Relaxed structures from a DFT study of Cl on O's site in Ga2O3 (C2/m); threefold (two octahedral Ga neighbors) O site

They can include metastable forms, forms that only their symmetry keeps from distorting, and reference structures, such as a clean host or a free molecule. Many lattices were held, and may come from another functional.

A supercell with the defect (1 Cl, 36 Ga and 53 O atoms, charge +1), relaxed in r2SCAN:
90
Lattice="0 9.1397 0 7.5287 4.5699 -5.651 -10.8849 0 -5.6579" pbc="T T T"
Ga -2.856 4.568 -10.148
O -3.705 6.142 -9.965
O -3.704 12.133 -9.966
O -3.64 9.137 -9.91
Ga -2.635 7.618 -9.626
Ga -2.635 10.657 -9.626
O -5.916 4.568 -9.109
O 0.282 6.103 -9.116
O -5.935 7.625 -9.103
O 0.219 9.138 -9.107
O -5.935 10.651 -9.103
O 0.281 12.174 -9.117
Cl -1.883 4.567 -8.093
O -2.191 7.613 -7.837
O -2.191 10.662 -7.837
Ga -5.456 4.568 -7.334
Ga 0.693 6.104 -7.316
Ga -5.441 7.621 -7.337
Ga 0.683 9.138 -7.328
Ga -5.441 10.655 -7.337
Ga 0.692 12.171 -7.317
O -4.434 3.05 -7.059
O -4.434 6.086 -7.06
O 1.666 4.568 -7.019
O 1.688 7.623 -7.031
O -4.44 9.138 -7.029
O 1.688 10.654 -7.031
Ga -8.64 1.525 -6.768
Ga -8.64 7.611 -6.768
Ga -8.686 4.567 -6.689
Ga 3.581 4.567 -6.683
Ga 3.599 7.624 -6.707
Ga -2.532 9.137 -6.7
Ga 3.599 10.65 -6.707
Ga -2.6 2.913 -6.54
Ga -2.6 6.222 -6.539
O -6.773 1.525 -6.03
O -0.658 3.023 -5.993
O -6.782 4.568 -6.019
O 5.502 4.568 -6.001
O -0.658 6.113 -5.992
O -6.773 7.61 -6.029
O 5.48 7.619 -6.013
O -0.65 9.137 -6.007
O 5.48 10.656 -6.012
O -8.815 9.138 -5.414
O -8.842 3.032 -5.299
O -2.713 4.568 -5.33
O -8.842 6.103 -5.299
O 3.414 6.086 -5.297
O 3.438 9.137 -5.321
O 3.415 12.188 -5.298
O -2.718 7.649 -5.246
O -2.717 10.626 -5.247
Ga -6.945 3.049 -4.623
Ga -0.808 4.568 -4.585
Ga -6.945 6.088 -4.622
Ga 5.267 6.111 -4.606
Ga -0.789 7.619 -4.59
Ga -6.933 9.138 -4.627
Ga 5.334 9.138 -4.614
Ga -0.789 10.657 -4.591
Ga 5.267 12.164 -4.606
O -5.023 3.047 -4.309
O 1.089 4.567 -4.277
O -5.023 6.088 -4.309
O 1.105 7.617 -4.268
O -5.039 9.137 -4.283
O 1.105 10.657 -4.268
Ga 2.084 3.048 -3.986
Ga -4.048 4.567 -3.985
Ga 2.084 6.086 -3.986
Ga 2.114 9.137 -4.017
Ga -4.073 1.515 -3.946
Ga -4.073 7.62 -3.947
O -1.185 9.138 -3.462
O -1.172 3.041 -3.437
O -1.172 6.095 -3.437
O 2.603 9.137 -2.255
O -3.575 1.514 -2.189
O 2.568 3.061 -2.215
O -3.565 4.567 -2.223
O 2.568 6.074 -2.215
O -3.575 7.62 -2.189
Ga -0.698 3.039 -1.654
Ga -0.697 6.097 -1.654
Ga -0.732 9.138 -1.705
O 0.299 1.501 -1.367
O 0.293 4.568 -1.37
O 0.299 7.636 -1.367

A supercell with the defect (1 Cl, 64 Ga and 95 O atoms, charge +1), relaxed in r2SCAN:
160
Lattice="0 -12.1863 0 10.8849 0 5.6579 -2.7817 -6.0931 11.3065" pbc="T T T"
Ga 0.491 -12.185 1.157
O -0.294 -7.623 1.386
O -0.293 -4.562 1.386
Ga 0.718 -9.134 1.689
Ga 0.692 -6.093 1.659
Ga 0.718 -3.051 1.69
O 3.635 -10.657 2.196
O 3.568 -7.621 2.212
O 3.567 -4.566 2.211
O 3.635 -1.53 2.196
Cl 1.457 -12.186 3.22
O 1.188 -6.093 3.43
O 1.153 -9.127 3.479
O 1.153 -3.058 3.48
Ga 4.049 -10.648 3.993
Ga 4.041 -7.612 3.989
Ga 4.041 -4.575 3.988
Ga 4.048 -1.538 3.994
O 5.019 -12.186 4.293
O 5.04 -9.131 4.285
O 5.041 -6.093 4.274
O 5.04 -3.056 4.285
Ga 6.937 -12.186 4.601
Ga 6.952 -9.128 4.592
Ga 0.82 -7.58 4.604
Ga 6.955 -6.093 4.602
Ga 0.82 -4.606 4.604
Ga 6.951 -3.058 4.592
Ga 0.751 -13.853 4.777
Ga 0.752 -10.519 4.776
O 2.692 -13.733 5.315
O 8.855 -12.186 5.296
O 2.692 -10.639 5.315
O 8.832 -9.135 5.291
O 2.705 -7.616 5.305
O 8.853 -6.093 5.298
O 2.705 -4.57 5.304
O 8.832 -3.05 5.291
O 0.631 -12.186 5.984
O 6.768 -10.669 6.006
O 6.79 -7.613 6.002
O 0.653 -6.093 5.996
O 6.79 -4.573 6.002
O 6.769 -1.517 6.006
O 0.634 -9.091 6.069
O 0.634 -3.095 6.07
Ga 2.549 -12.186 6.715
Ga 8.617 -10.641 6.697
Ga 2.564 -9.121 6.734
Ga 8.68 -7.612 6.692
Ga 2.557 -6.093 6.708
Ga 8.68 -4.573 6.692
Ga 2.564 -3.064 6.734
Ga 8.618 -1.544 6.697
O -1.676 -13.708 7.012
O 4.447 -12.186 7.037
O -1.676 -10.664 7.012
O 10.531 -10.609 7.001
O 4.464 -9.135 7.04
O -1.705 -7.607 7.035
O 4.465 -6.093 7.033
O -1.705 -4.579 7.035
O 4.464 -3.05 7.04
O 10.531 -1.575 7.001
Ga 5.444 -13.708 7.331
Ga -0.696 -12.186 7.343
Ga 5.444 -10.664 7.331
Ga 5.467 -7.613 7.322
Ga -0.692 -6.093 7.29
Ga 5.467 -4.573 7.322
Ga -0.731 -15.245 7.354
Ga -0.73 -9.127 7.354
O 2.172 -13.709 7.863
O 8.331 -12.186 7.856
O 2.172 -10.663 7.863
O 8.3 -9.128 7.864
O 2.195 -7.607 7.871
O 8.324 -6.093 7.856
O 2.195 -4.579 7.871
O 8.3 -3.058 7.864
O -0.187 -6.092 9.048
O -0.219 -15.223 9.108
O 5.932 -13.703 9.101
O -0.22 -12.186 9.11
O 5.932 -10.668 9.1
O -0.219 -9.148 9.108
O 5.931 -7.619 9.1
O 5.932 -4.566 9.1
Ga 2.648 -13.705 9.645
Ga 8.786 -12.186 9.637
Ga 2.648 -10.666 9.645
Ga 8.784 -9.131 9.634
Ga 2.679 -7.615 9.645
Ga 8.786 -6.093 9.632
Ga 2.679 -4.571 9.644
Ga 8.784 -3.056 9.633
O 3.657 -15.222 9.92
O 9.801 -13.711 9.912
O 3.651 -12.186 9.924
O 9.802 -10.661 9.912
O 3.656 -9.149 9.92
O 9.789 -7.613 9.938
O 3.67 -6.093 9.931
O 9.789 -4.573 9.938
Ga -0.539 -16.758 10.212
Ga -0.539 -7.612 10.213
Ga 5.566 -15.227 10.256
Ga -0.581 -13.707 10.281
Ga 5.565 -12.186 10.264
Ga -0.581 -10.664 10.282
Ga 5.566 -9.144 10.256
Ga 5.574 -6.093 10.253
O 1.331 -16.759 10.941
O 1.331 -7.612 10.941
O 7.455 -6.093 10.944
O 7.462 -15.225 10.952
O 1.311 -13.711 10.955
O 7.466 -12.186 10.952
O 1.311 -10.661 10.955
O 7.461 -9.147 10.952
O -0.716 -6.092 11.557
O -0.741 -15.252 11.675
O 5.404 -13.704 11.663
O -0.745 -12.186 11.667
O 5.404 -10.668 11.663
O -0.741 -9.12 11.675
O 5.398 -7.629 11.654
O 5.398 -4.557 11.654
Ga 1.164 -15.228 12.348
Ga 1.164 -9.144 12.349
Ga 7.276 -7.623 12.337
Ga 1.192 -6.093 12.344
Ga 7.276 -4.563 12.336
Ga 7.286 -13.709 12.357
Ga 1.148 -12.187 12.368
Ga 7.286 -10.664 12.357
O 3.075 -15.227 12.675
O 3.058 -12.186 12.679
O 3.074 -9.146 12.675
O 3.091 -6.093 12.675
Ga 4.069 -16.749 12.972
Ga 4.063 -13.703 12.969
Ga 4.062 -10.669 12.969
Ga 4.069 -7.623 12.972
O 6.948 -15.236 13.521
O 6.948 -12.186 13.516
O 6.948 -9.137 13.521
O 6.889 -6.093 13.48
O 4.533 -13.703 14.745
O 4.533 -10.669 14.745
O 4.523 -16.757 14.755
O 4.523 -7.615 14.755
Ga 7.36 -6.093 15.233
Ga 7.404 -15.243 15.305
Ga 7.406 -12.186 15.295
Ga 7.404 -9.129 15.305
O 8.398 -16.784 15.597
O 8.399 -13.716 15.588
O 8.399 -10.656 15.589
O 8.397 -7.588 15.597

A supercell with the defect (1 Cl, 36 Ga and 53 O atoms, charge +1), relaxed in HSE06:
90
Lattice="0 9.1259 0 7.529 4.563 -5.6313 -10.8985 0 -5.6559" pbc="T T T"
Ga -2.864 4.563 -10.129
O -3.712 6.129 -9.956
O -3.712 12.122 -9.957
O -3.65 9.126 -9.897
Ga -2.656 7.607 -9.613
Ga -2.656 10.644 -9.613
O -5.909 4.564 -9.091
O 0.286 6.094 -9.093
O -5.926 7.615 -9.086
O 0.231 9.127 -9.083
O -5.926 10.638 -9.085
O 0.285 12.16 -9.094
Cl -1.891 4.562 -8.074
O -2.221 7.603 -7.827
O -2.221 10.649 -7.827
Ga -5.459 4.564 -7.319
Ga 0.69 6.097 -7.298
Ga -5.445 7.612 -7.322
Ga 0.684 9.127 -7.308
Ga -5.445 10.641 -7.322
Ga 0.689 12.157 -7.298
O -4.445 3.048 -7.043
O 1.656 4.564 -6.999
O -4.445 6.079 -7.044
O 1.678 7.612 -7.011
O -4.454 9.127 -7.013
O 1.678 10.642 -7.011
Ga -8.655 1.524 -6.768
Ga -8.654 7.603 -6.768
Ga -8.702 4.563 -6.686
Ga 3.574 4.563 -6.667
Ga 3.594 7.616 -6.692
Ga -2.541 9.126 -6.696
Ga 3.594 10.637 -6.692
Ga -2.612 2.907 -6.524
Ga -2.612 6.219 -6.524
O -6.787 1.525 -6.033
O -0.667 3.02 -5.987
O -6.795 4.564 -6.022
O 5.497 4.564 -5.994
O -0.667 6.108 -5.987
O -6.787 7.602 -6.033
O 5.476 7.611 -6.004
O -0.66 9.127 -6.006
O 5.476 10.642 -6.004
O -8.83 9.127 -5.41
O -8.853 3.031 -5.287
O -2.721 4.564 -5.313
O -8.853 6.095 -5.287
O 3.415 6.079 -5.273
O 3.437 9.126 -5.299
O 3.415 12.173 -5.272
O -2.726 7.637 -5.231
O -2.726 10.615 -5.231
Ga -6.958 3.047 -4.617
Ga -0.811 4.564 -4.571
Ga -6.958 6.081 -4.617
Ga 5.269 6.103 -4.589
Ga -0.791 7.609 -4.58
Ga -6.941 9.127 -4.623
Ga 5.335 9.126 -4.597
Ga -0.791 10.644 -4.58
Ga 5.269 12.15 -4.589
O -5.032 3.044 -4.308
O 1.088 4.563 -4.271
O -5.032 6.082 -4.308
O 1.103 7.607 -4.265
O -5.047 9.126 -4.282
O 1.103 10.644 -4.266
Ga 2.074 3.047 -3.98
Ga -4.067 4.563 -3.985
Ga 2.074 6.079 -3.98
Ga 2.103 9.126 -4.013
Ga -4.09 1.516 -3.946
Ga -4.09 7.611 -3.946
O -1.17 9.127 -3.455
O -1.158 3.039 -3.427
O -1.158 6.088 -3.427
O 2.583 9.126 -2.256
O -3.603 1.515 -2.192
O 2.546 3.058 -2.212
O -3.593 4.563 -2.227
O 2.546 6.069 -2.212
O -3.603 7.611 -2.192
Ga -0.729 9.127 -1.702
Ga -0.693 3.037 -1.648
Ga -0.693 6.091 -1.647
O 0.294 1.501 -1.365
O 0.289 4.564 -1.363
O 0.294 7.627 -1.364

A supercell with the defect (1 Cl, 36 Ga and 53 O atoms, charge +1), relaxed in PBEsol:
90
Lattice="0 9.148 0 7.5225 4.574 -5.6366 -10.8866 0 -5.6577" pbc="T T T"
Ga -2.866 4.573 -10.135
O -3.712 6.146 -9.945
O -3.646 9.147 -9.897
O -3.712 12.148 -9.946
Ga -2.645 7.625 -9.614
Ga -2.645 10.669 -9.615
O -5.933 4.575 -9.099
O 0.267 6.111 -9.102
O -5.949 7.636 -9.094
O 0.203 9.15 -9.093
O -5.949 10.663 -9.094
O 0.266 12.189 -9.103
Cl -1.87 4.572 -8.081
O -2.188 7.62 -7.829
O -2.188 10.675 -7.829
Ga -5.459 4.575 -7.328
Ga 0.688 6.112 -7.306
Ga -5.443 7.631 -7.332
Ga 0.68 9.149 -7.318
Ga -5.443 10.667 -7.331
Ga 0.688 12.186 -7.307
O -4.44 3.056 -7.058
O -4.44 6.094 -7.058
O 1.659 4.575 -7.009
O 1.68 7.632 -7.021
O -4.445 9.149 -7.024
O 1.681 10.667 -7.022
Ga -8.643 1.528 -6.771
Ga -8.643 7.62 -6.771
Ga -8.691 4.574 -6.689
Ga 3.574 4.574 -6.675
Ga 3.593 7.633 -6.698
Ga -2.535 9.148 -6.7
Ga 3.593 10.662 -6.699
Ga -2.607 2.92 -6.536
Ga -2.607 6.228 -6.536
O -6.776 1.527 -6.026
O -0.662 3.029 -5.984
O -6.785 4.574 -6.015
O 5.496 4.574 -5.987
O -0.662 6.119 -5.983
O -6.775 7.62 -6.025
O 5.475 7.628 -5.999
O -0.654 9.148 -5.999
O 5.475 10.668 -5.999
O -8.819 9.149 -5.416
O -8.846 3.037 -5.3
O -2.719 4.575 -5.326
O -8.846 6.113 -5.3
O 3.408 6.096 -5.289
O 3.432 9.149 -5.313
O 3.408 12.202 -5.289
O -2.723 7.659 -5.243
O -2.723 10.638 -5.243
Ga -6.949 3.055 -4.618
Ga -0.812 4.575 -4.576
Ga -6.949 6.096 -4.618
Ga 5.261 6.119 -4.591
Ga -0.794 7.629 -4.582
Ga -6.935 9.149 -4.623
Ga 5.329 9.149 -4.6
Ga -0.794 10.67 -4.582
Ga 5.26 12.179 -4.591
O -5.026 3.052 -4.309
O 1.086 4.574 -4.27
O -5.026 6.096 -4.309
O 1.101 7.626 -4.26
O -5.041 9.148 -4.281
O 1.101 10.67 -4.261
Ga 2.076 3.054 -3.979
Ga -4.056 4.574 -3.982
Ga 2.076 6.094 -3.978
Ga 2.106 9.148 -4.011
Ga -4.08 1.52 -3.944
Ga -4.08 7.628 -3.944
O -1.196 9.15 -3.458
O -1.183 3.047 -3.433
O -1.182 6.104 -3.433
O 2.608 9.147 -2.253
O -3.569 1.518 -2.191
O 2.572 3.066 -2.211
O -3.559 4.573 -2.225
O 2.573 6.081 -2.211
O -3.569 7.629 -2.191
Ga -0.697 3.045 -1.654
Ga -0.696 6.106 -1.653
Ga -0.73 9.149 -1.704
O 0.296 1.506 -1.364
O 0.29 4.575 -1.37
O 0.296 7.645 -1.364
